Relaxed structures: Rb2Cr2O7

A uniaxial stress strained Rb2Cr2O7 along [010]. Positive strain is tensile. The atoms and the rest of the lattice relaxed, so that the only stress is the imposed one.

Rb2Cr2O7 (C2/c), relaxed in LDA (VASP):
{"group": "C2/c", "cell": {"a": 12.922, "b": 7.317, "c": 7.477, "beta": 91.81}, "sites": [["Cr", "8f", 0.102, 0.3327, 0.362], ["O", "4e", 0, 0.4487, 0.25], ["O", "8f", 0.0565, 0.1968, 0.5105], ["O", "8f", 0.1613, 0.2097, 0.2185], ["O", "8f", 0.1806, 0.4791, 0.4512], ["Rb", "8f", 0.1445, 0.144, 0.8521]]}

Rb2Cr2O7 (C2/c), -3% uniaxial strain along [010], relaxed in LDA (VASP):
{"group": "C2/c", "cell": {"a": 12.95, "b": 7.098, "c": 7.508, "beta": 92.7}, "sites": [["Cr", "8f", 0.1016, 0.3324, 0.3608], ["O", "4e", 0, 0.4574, 0.25], ["O", "8f", 0.055, 0.1883, 0.5026], ["O", "8f", 0.1605, 0.2099, 0.2161], ["O", "8f", 0.181, 0.4773, 0.4585], ["Rb", "8f", 0.1428, 0.1507, 0.8472]]}

Rb2Cr2O7 (C2/c), -1.5% uniaxial strain along [010], relaxed in LDA (VASP):
{"group": "C2/c", "cell": {"a": 12.927, "b": 7.207, "c": 7.501, "beta": 92.25}, "sites": [["Cr", "8f", 0.1018, 0.3326, 0.3617], ["O", "4e", 0, 0.4529, 0.25], ["O", "8f", 0.0557, 0.1928, 0.5069], ["O", "8f", 0.161, 0.2095, 0.2181], ["O", "8f", 0.1807, 0.4785, 0.455], ["Rb", "8f", 0.1434, 0.1474, 0.8504]]}

Rb2Cr2O7 (C2/c), +1.5% uniaxial strain along [010], relaxed in LDA (VASP):
{"group": "C2/c", "cell": {"a": 12.899, "b": 7.427, "c": 7.458, "beta": 91.39}, "sites": [["Cr", "8f", 0.1022, 0.3328, 0.3622], ["O", "4e", 0, 0.4452, 0.25], ["O", "8f", 0.0569, 0.2007, 0.5135], ["O", "8f", 0.1615, 0.2098, 0.219], ["O", "8f", 0.1807, 0.4789, 0.448], ["Rb", "8f", 0.1455, 0.1407, 0.8533]]}

Rb2Cr2O7 (C2/c), +3% uniaxial strain along [010], relaxed in LDA (VASP):
{"group": "C2/c", "cell": {"a": 12.885, "b": 7.537, "c": 7.425, "beta": 90.95}, "sites": [["Cr", "8f", 0.1023, 0.3324, 0.8626], ["O", "4e", 0, 0.4416, 0.75], ["O", "8f", 0.0571, 0.2037, 0.0167], ["O", "8f", 0.1617, 0.2097, 0.7192], ["O", "8f", 0.1808, 0.4778, 0.9454], ["Rb", "8f", 0.1464, 0.1376, 0.3539]]}

Rb2Cr2O7 (C2/c), +3% uniaxial strain along [010], other dimensions held, relaxed in LDA (VASP):
{"group": "C2/c", "cell": {"a": 12.918, "b": 7.537, "c": 7.476, "beta": 91.79}, "sites": [["Cr", "8f", 0.1028, 0.332, 0.8633], ["O", "4e", 0, 0.4402, 0.75], ["O", "8f", 0.0584, 0.2029, 0.0156], ["O", "8f", 0.1623, 0.2101, 0.7219], ["O", "8f", 0.1804, 0.4787, 0.9472], ["Rb", "8f", 0.1458, 0.1385, 0.3564]]}
